Relaxed structures: Ba2Nb5O9

In Ba2Nb5O9, one Ba atom in 4 was replaced by Gd or Ta. All runs used one cell of 32 atoms, in which the atoms and the lattice relaxed.

Ba2Nb5O9 (P4/mmm), relaxed in PBEsol:
{"group": "P4/mmm", "cell": {"a": 4.151, "c": 12.17}, "sites": [["Ba", "2g", 0, 0, 0.1681], ["Nb", "1c", 0.5, 0.5, 0], ["Nb", "2e", 0, 0.5, 0.5], ["Nb", "2h", 0.5, 0.5, 0.3356], ["O", "1b", 0, 0, 0.5], ["O", "2f", 0, 0.5, 0], ["O", "2h", 0.5, 0.5, 0.1619], ["O", "4i", 0, 0.5, 0.3272]]}

Gd substituting for Ba in Ba2Nb5O9 (P4/mmm), 1 in 4, spin-polarized, relaxed in PBEsol (doubtful: the result may have an error that comes from the set-up or the analysis):
32
Lattice="-4.1564 4.1499 -0.0115 -4.1564 -4.1499 -0.0115 4.1898 0 12.0873" pbc="T T T"
O -4.192 -2.094 0.037
Nb -2.084 -2.054 -0.006
O -6.317 0 0.025
O -4.192 2.094 0.037
Nb -2.084 2.054 -0.006
O -2.077 0 0.067
O -2.2 -2.241 1.962
Ba -4.086 0 2.025
O -2.2 2.241 1.962
Gd 0.503 0 2.063
O -4.143 -2.141 3.876
O -6.249 0 3.876
O -2.046 0 3.881
O -4.143 2.14 3.876
Nb -2.063 -2.057 4.042
Nb -2.063 2.057 4.042
Nb -4.135 -2.077 5.999
Nb -6.218 0 5.998
O -4.142 0 6
Nb -2.062 0 6.01
O 0.016 0 6.035
Nb -4.135 2.077 5.999
Nb -2.07 -2.078 8.003
Nb -2.07 2.077 8.003
O 0.009 -2.073 8.111
O -2.067 0 8.108
O 2.09 0 8.118
O 0.009 2.073 8.111
Ba -4.137 0 10.022
Ba 0.005 0 10.011
O -2.076 -2.084 10.116
O -2.076 2.083 10.116

Gd substituting for Ba in Ba2Nb5O9 (P4/mmm), 1 in 4, spin-polarized, relaxed in r2SCAN (doubtful: the result may have an error that comes from the set-up or the analysis):
32
Lattice="-4.1876 4.1813 -0.0123 -4.1876 -4.1813 -0.0123 4.2234 0 12.1394" pbc="T T T"
O -4.231 -2.104 0.046
Nb -2.088 -2.062 -0.007
O -6.384 0 0.04
O -4.231 2.103 0.046
Nb -2.088 2.062 -0.007
O -2.071 0 0.089
O -2.234 -2.28 1.961
Ba -4.116 0 2.035
O -2.234 2.28 1.961
Gd 0.53 0 2.088
O -4.171 -2.171 3.881
O -6.303 0 3.882
O -2.054 0 3.884
O -4.171 2.171 3.881
Nb -2.075 -2.069 4.075
Nb -2.075 2.069 4.075
Nb -4.164 -2.093 6.021
Nb -6.262 0 6.022
O -4.172 0 6.017
Nb -2.076 0 6.03
Nb -4.164 2.092 6.021
O 0.018 0 6.061
Nb -2.086 -2.094 8.014
Nb -2.086 2.093 8.014
O 0.009 -2.088 8.144
O -2.081 0 8.139
O 0.009 2.087 8.144
O 2.106 0 8.153
Ba 0.005 0 10.045
Ba -4.159 0 10.058
O -2.096 -2.099 10.178
O -2.096 2.099 10.178

Gd substituting for Ba in Ba2Nb5O9 (P4/mmm), 1 in 4, spin-polarized, relaxed in HSE06 (doubtful: the result may have an error that comes from the set-up or the analysis):
32
Lattice="-4.1742 4.1664 -0.0052 -4.1742 -4.1664 -0.0052 4.1895 0 12.0901" pbc="T T T"
O -4.205 -2.134 0.072
O -6.33 0 0.061
O -2.062 0 0.102
O -4.205 2.134 0.072
O -2.228 -2.272 1.948
O -2.228 2.271 1.948
Ba -4.097 0 2.038
Gd 0.576 0 1.983
O -4.177 -2.142 3.888
O -6.316 0 3.874
O -2.081 0 3.899
O -4.177 2.142 3.888
Nb -2.09 -2.063 4.074
Nb -2.09 2.063 4.074
Nb -4.171 -2.085 6.01
O -4.179 0 6.002
Nb -2.087 0 6.019
O 0 0 6.037
Nb -4.171 2.085 6.01
Nb -2.088 4.166 6.013
Nb -2.095 -2.087 7.978
Nb -2.095 2.087 7.978
O -0.007 -2.081 8.117
O -2.09 0 8.118
O 2.082 0 8.116
O -0.007 2.08 8.117
Ba -4.149 0 10.015
Ba -0.012 0 10
O -2.105 -2.096 10.163
O -2.105 2.096 10.163
Nb 2.126 -2.037 12.084
Nb 2.126 2.037 12.084

Ta substituting for Ba in Ba2Nb5O9 (P4/mmm), 1 in 4, relaxed in PBEsol (doubtful: the result may have an error that comes from the set-up or the analysis):
32
Lattice="-4.1187 4.2059 -0.0256 -4.1187 -4.2059 0.0257 4.1186 -0.0749 12.0575" pbc="T T T"
O -4.132 -2.079 0.113
Ba -4.132 -0.089 1.891
O -2.573 2.387 1.927
O -1.572 -1.819 1.952
Ta -0.013 -0.852 3.125
O -4.132 1.429 3.835
O -4.132 -1.971 3.903
O -6.483 0.012 3.871
O -1.782 0.013 3.871
Nb -2.085 2.064 4.043
Nb -2.061 -2.142 4.069
Nb -4.132 2.064 5.906
Nb -4.132 -2.101 6.029
Nb -2.057 -0.058 6.022
Nb 2.03 -0.058 6.022
O -4.132 -0.034 6.061
O -0.013 0.023 6.106
Nb -2.063 -2.099 8.009
Nb -2.082 2.107 7.983
O -0.013 -2.128 8.062
O -2.067 -0.002 8.102
O 2.04 -0.002 8.102
O -0.013 2.105 8.113
Ba -0.013 -0.032 10.018
O -1.996 -2.068 10.116
Ba -4.132 -0.007 10.118
O -2.149 2.138 10.09
O -0.013 2.047 11.794
O -2.021 0.04 12.015
O 1.995 0.04 12.015
Nb -2.038 2.043 12.033
Nb 2.011 2.043 12.033

Ta substituting for Ba in Ba2Nb5O9 (P4/mmm), 1 in 4, relaxed in r2SCAN (doubtful: the result may have an error that comes from the set-up or the analysis):
32
Lattice="-4.1387 4.2482 -0.022 -4.1387 -4.2482 0.022 4.1387 -0.0649 12.1156" pbc="T T T"
O -4.152 -2.105 0.116
O -1.593 -1.831 1.949
Ba -4.152 -0.116 1.921
O -2.572 2.417 1.927
Ta -0.013 -0.862 3.139
O -4.152 1.445 3.844
O -4.152 -1.981 3.927
O -6.528 0.024 3.883
O -1.776 0.024 3.883
Nb -2.062 -2.153 4.097
Nb -2.103 2.096 4.075
Nb -4.152 2.086 5.931
Nb -4.152 -2.107 6.055
Nb -2.062 -0.061 6.052
Nb 2.036 -0.061 6.052
O -4.152 -0.029 6.088
O -0.013 0.036 6.136
Nb -2.075 -2.108 8.029
Nb -2.09 2.141 8.007
O -0.013 -2.147 8.096
O -2.079 0.006 8.14
O 2.052 0.006 8.14
O -0.013 2.13 8.156
Ba -0.013 -0.032 10.057
O -2.007 -2.063 10.181
Ba -4.152 -0.005 10.151
O -2.158 2.185 10.159
O -0.013 2.062 11.857
O -2.033 0.078 12.079
O 2.007 0.078 12.079
Nb -2.043 2.041 12.098
Nb 2.017 2.041 12.098

Ta substituting for Ba in Ba2Nb5O9 (P4/mmm), 1 in 4, relaxed in HSE06 (doubtful: the result may have an error that comes from the set-up or the analysis):
32
Lattice="-4.1208 4.2332 -0.0249 -4.1208 -4.2332 0.0249 4.1208 -0.0733 12.0664" pbc="T T T"
O -4.134 -2.092 0.113
O -1.593 -1.819 1.939
Ba -4.134 -0.124 1.923
O -2.554 2.414 1.914
Ta -0.013 -0.86 3.138
O -4.134 1.438 3.826
O -4.134 -1.988 3.916
O -6.494 0.015 3.875
O -1.774 0.015 3.875
Nb -2.049 -2.149 4.087
Nb -2.098 2.084 4.062
Nb -4.134 2.072 5.903
Nb -4.134 -2.11 6.03
Nb -2.055 -0.078 6.027
Nb -2.092 4.155 6.002
O -4.134 -0.04 6.061
O -0.013 0.026 6.103
Nb -2.068 -2.102 7.986
Nb -2.079 2.131 7.961
O -0.013 -2.153 8.059
O -2.069 -0.002 8.102
O 2.042 -0.002 8.102
O -0.013 2.113 8.116
Ba -0.013 -0.04 10.021
O -2 -2.051 10.148
Ba -4.134 -0.009 10.115
O -2.147 2.182 10.123
O -0.013 2.05 11.807
O -2.026 0.085 12.03
O 2 0.085 12.03
Nb -2.032 2.028 12.045
Nb 2.006 2.028 12.045
